Relaxed structures: Mg5PdIn

In Mg5PdIn, every In atom was replaced by Al, Ga or Sn. Each began in the structure of Mg5PdIn, and the atoms and the lattice relaxed within its symmetry.

Mg5PdIn (P4/mmm), relaxed in revTPSS (VASP):
{"group": "P4/mmm", "cell": {"a": 4.542, "c": 7.148}, "sites": [["In", "1c", 0.5, 0.5, 0], ["Mg", "1a", 0, 0, 0], ["Mg", "4i", 0, 0.5, 0.2941], ["Pd", "1b", 0, 0, 0.5]]}

Mg5PdIn (P4/mmm), relaxed in r2SCAN-L (VASP):
{"group": "P4/mmm", "cell": {"a": 4.534, "c": 7.12}, "sites": [["In", "1c", 0.5, 0.5, 0], ["Mg", "1a", 0, 0, 0], ["Mg", "4i", 0, 0.5, 0.293], ["Pd", "1b", 0, 0, 0.5]]}

Mg5PdIn (P4/mmm), relaxed in BLYP (SIESTA):
{"group": "P4/mmm", "cell": {"a": 4.635, "c": 7.301}, "sites": [["In", "1c", 0.5, 0.5, 0], ["Mg", "1a", 0, 0, 0], ["Mg", "4i", 0, 0.5, 0.2952], ["Pd", "1b", 0, 0, 0.5]]}

Mg5PdAl (P4/mmm), relaxed in revTPSS (VASP):
{"group": "P4/mmm", "cell": {"a": 4.49, "c": 7.068}, "sites": [["Al", "1c", 0.5, 0.5, 0], ["Mg", "1a", 0, 0, 0], ["Mg", "4i", 0, 0.5, 0.2888], ["Pd", "1b", 0, 0, 0.5]]}

Mg5PdAl (P4/mmm), relaxed in r2SCAN-L (VASP):
{"group": "P4/mmm", "cell": {"a": 4.473, "c": 7.016}, "sites": [["Al", "1c", 0.5, 0.5, 0], ["Mg", "1a", 0, 0, 0], ["Mg", "4i", 0, 0.5, 0.286], ["Pd", "1b", 0, 0, 0.5]]}

Mg5PdAl (P4/mmm), relaxed in BLYP (SIESTA):
{"group": "P4/mmm", "cell": {"a": 4.573, "c": 7.18}, "sites": [["Al", "1c", 0.5, 0.5, 0], ["Mg", "1a", 0, 0, 0], ["Mg", "4i", 0, 0.5, 0.2885], ["Pd", "1b", 0, 0, 0.5]]}

Mg5PdGa (P4/mmm), unstable to distortion according to a learned potential, relaxed in PBEsol (VASP):
{"group": "P4/mmm", "cell": {"a": 4.472, "c": 6.947}, "sites": [["Ga", "1c", 0.5, 0.5, 0], ["Mg", "1a", 0, 0, 0], ["Mg", "4i", 0, 0.5, 0.2869], ["Pd", "1b", 0, 0, 0.5]]}

Mg5PdGa (P4/mmm), unstable to distortion according to a learned potential, relaxed in revTPSS (VASP):
{"group": "P4/mmm", "cell": {"a": 4.476, "c": 6.979}, "sites": [["Ga", "1c", 0.5, 0.5, 0], ["Mg", "1a", 0, 0, 0], ["Mg", "4i", 0, 0.5, 0.2866], ["Pd", "1b", 0, 0, 0.5]]}

Mg5PdGa (P4/mmm), unstable to distortion according to a learned potential, relaxed in r2SCAN-L (VASP):
{"group": "P4/mmm", "cell": {"a": 4.468, "c": 6.927}, "sites": [["Ga", "1c", 0.5, 0.5, 0], ["Mg", "1a", 0, 0, 0], ["Mg", "4i", 0, 0.5, 0.2844], ["Pd", "1b", 0, 0, 0.5]]}

Mg5PdGa (P4/mmm), unstable to distortion according to a learned potential, relaxed in BLYP (SIESTA):
{"group": "P4/mmm", "cell": {"a": 4.589, "c": 7.045}, "sites": [["Ga", "1c", 0.5, 0.5, 0], ["Mg", "1a", 0, 0, 0], ["Mg", "4i", 0, 0.5, 0.2865], ["Pd", "1b", 0, 0, 0.5]]}

Mg5PdSn (P4/mmm), relaxed in PBEsol (VASP):
{"group": "P4/mmm", "cell": {"a": 4.518, "c": 7.183}, "sites": [["Mg", "1a", 0, 0, 0], ["Mg", "4i", 0, 0.5, 0.2976], ["Pd", "1b", 0, 0, 0.5], ["Sn", "1c", 0.5, 0.5, 0]]}

Mg5PdSn (P4/mmm), relaxed in revTPSS (VASP):
{"group": "P4/mmm", "cell": {"a": 4.528, "c": 7.2}, "sites": [["Mg", "1a", 0, 0, 0], ["Mg", "4i", 0, 0.5, 0.2973], ["Pd", "1b", 0, 0, 0.5], ["Sn", "1c", 0.5, 0.5, 0]]}

Mg5PdSn (P4/mmm), relaxed in r2SCAN-L (VASP):
{"group": "P4/mmm", "cell": {"a": 4.526, "c": 7.137}, "sites": [["Mg", "1a", 0, 0, 0], ["Mg", "4i", 0, 0.5, 0.2957], ["Pd", "1b", 0, 0, 0.5], ["Sn", "1c", 0.5, 0.5, 0]]}

Mg5PdSn (P4/mmm), relaxed in BLYP (SIESTA):
{"group": "P4/mmm", "cell": {"a": 4.628, "c": 7.331}, "sites": [["Mg", "1a", 0, 0, 0], ["Mg", "4i", 0, 0.5, 0.2982], ["Pd", "1b", 0, 0, 0.5], ["Sn", "1c", 0.5, 0.5, 0]]}

Mg5PdAl (P4/mmm), held on the lattice of Mg5PdIn, relaxed in r2SCAN (VASP):
{"group": "P4/mmm", "cell": {"a": 4.546, "c": 7.128}, "sites": [["Al", "1c", 0.5, 0.5, 0], ["Mg", "1a", 0, 0, 0], ["Mg", "4i", 0, 0.5, 0.2893], ["Pd", "1b", 0, 0, 0.5]]}

Mg5PdAl (P4/mmm), held on the lattice of Mg5PdIn, relaxed in PBEsol (VASP):
{"group": "P4/mmm", "cell": {"a": 4.53, "c": 7.139}, "sites": [["Al", "1c", 0.5, 0.5, 0], ["Mg", "1a", 0, 0, 0], ["Mg", "4i", 0, 0.5, 0.2905], ["Pd", "1b", 0, 0, 0.5]]}

Mg5PdAl (P4/mmm), held on the lattice of Mg5PdIn, relaxed in revTPSS (VASP):
{"group": "P4/mmm", "cell": {"a": 4.542, "c": 7.147}, "sites": [["Al", "1c", 0.5, 0.5, 0], ["Mg", "1a", 0, 0, 0], ["Mg", "4i", 0, 0.5, 0.2897], ["Pd", "1b", 0, 0, 0.5]]}

Mg5PdAl (P4/mmm), held on the lattice of Mg5PdIn, relaxed in r2SCAN-L (VASP):
{"group": "P4/mmm", "cell": {"a": 4.535, "c": 7.117}, "sites": [["Al", "1c", 0.5, 0.5, 0], ["Mg", "1a", 0, 0, 0], ["Mg", "4i", 0, 0.5, 0.287], ["Pd", "1b", 0, 0, 0.5]]}

Mg5PdAl (P4/mmm), held on the lattice of Mg5PdIn, relaxed in BLYP (SIESTA):
{"group": "P4/mmm", "cell": {"a": 4.636, "c": 7.3}, "sites": [["Al", "1c", 0.5, 0.5, 0], ["Mg", "1a", 0, 0, 0], ["Mg", "4i", 0, 0.5, 0.2901], ["Pd", "1b", 0, 0, 0.5]]}
